Relaxed structures: ScInN2

Hydrostatic pressure was applied to ScInN2. The atoms and the lattice relaxed at each pressure.

ScInN2 (Pmmn), relaxed in r2SCAN (VASP):
{"group": "Pmmn", "origin": 2, "cell": {"a": 3.26, "b": 4.596, "c": 6.448}, "sites": [["In", "2a", 0.25, 0.25, 0.3703], ["N", "2b", 0.25, 0.75, 0.3722], ["N", "2b", 0.25, 0.75, 0.8896], ["Sc", "2a", 0.25, 0.25, 0.8753]]}

ScInN2 (Pmmn), relaxed in TPSS (VASP):
{"group": "Pmmn", "origin": 2, "cell": {"a": 3.27, "b": 4.609, "c": 6.468}, "sites": [["In", "2a", 0.25, 0.25, 0.3701], ["N", "2b", 0.25, 0.75, 0.371], ["N", "2b", 0.25, 0.75, 0.8913], ["Sc", "2a", 0.25, 0.25, 0.8755]]}

ScInN2 (Pmmn), at 2 GPa, relaxed in r2SCAN (VASP):
{"group": "Pmmn", "origin": 2, "cell": {"a": 3.25, "b": 4.581, "c": 6.426}, "sites": [["In", "2a", 0.25, 0.25, 0.3701], ["N", "2b", 0.25, 0.75, 0.3722], ["N", "2b", 0.25, 0.75, 0.8896], ["Sc", "2a", 0.25, 0.25, 0.8751]]}

ScInN2 (Pmmn), at 2 GPa, relaxed in PBEsol (VASP):
{"group": "Pmmn", "origin": 2, "cell": {"a": 3.235, "b": 4.557, "c": 6.387}, "sites": [["In", "2a", 0.25, 0.25, 0.3692], ["N", "2b", 0.25, 0.75, 0.3722], ["N", "2b", 0.25, 0.75, 0.8921], ["Sc", "2a", 0.25, 0.25, 0.8752]]}

ScInN2 (Pmmn), at 4 GPa, relaxed in r2SCAN (VASP):
{"group": "Pmmn", "origin": 2, "cell": {"a": 3.24, "b": 4.566, "c": 6.406}, "sites": [["In", "2a", 0.25, 0.25, 0.37], ["N", "2b", 0.25, 0.75, 0.3723], ["N", "2b", 0.25, 0.75, 0.8896], ["Sc", "2a", 0.25, 0.25, 0.8749]]}

ScInN2 (Pmmn), at 4 GPa, relaxed in PBEsol (VASP):
{"group": "Pmmn", "origin": 2, "cell": {"a": 3.226, "b": 4.542, "c": 6.366}, "sites": [["In", "2a", 0.25, 0.25, 0.369], ["N", "2b", 0.25, 0.75, 0.3723], ["N", "2b", 0.25, 0.75, 0.8921], ["Sc", "2a", 0.25, 0.25, 0.8749]]}

ScInN2 (Pmmn), at 6 GPa, relaxed in r2SCAN (VASP):
{"group": "Pmmn", "origin": 2, "cell": {"a": 3.231, "b": 4.552, "c": 6.386}, "sites": [["In", "2a", 0.25, 0.25, 0.3698], ["N", "2b", 0.25, 0.75, 0.3723], ["N", "2b", 0.25, 0.75, 0.8896], ["Sc", "2a", 0.25, 0.25, 0.8748]]}

ScInN2 (Pmmn), at 6 GPa, relaxed in PBEsol (VASP):
{"group": "Pmmn", "origin": 2, "cell": {"a": 3.216, "b": 4.528, "c": 6.345}, "sites": [["In", "2a", 0.25, 0.25, 0.3688], ["N", "2b", 0.25, 0.75, 0.3724], ["N", "2b", 0.25, 0.75, 0.8921], ["Sc", "2a", 0.25, 0.25, 0.8747]]}

ScInN2 (Pmmn), at 6 GPa, relaxed in TPSS (VASP):
{"group": "Pmmn", "origin": 2, "cell": {"a": 3.239, "b": 4.563, "c": 6.402}, "sites": [["In", "2a", 0.25, 0.25, 0.3695], ["N", "2b", 0.25, 0.75, 0.3713], ["N", "2b", 0.25, 0.75, 0.8913], ["Sc", "2a", 0.25, 0.25, 0.8749]]}
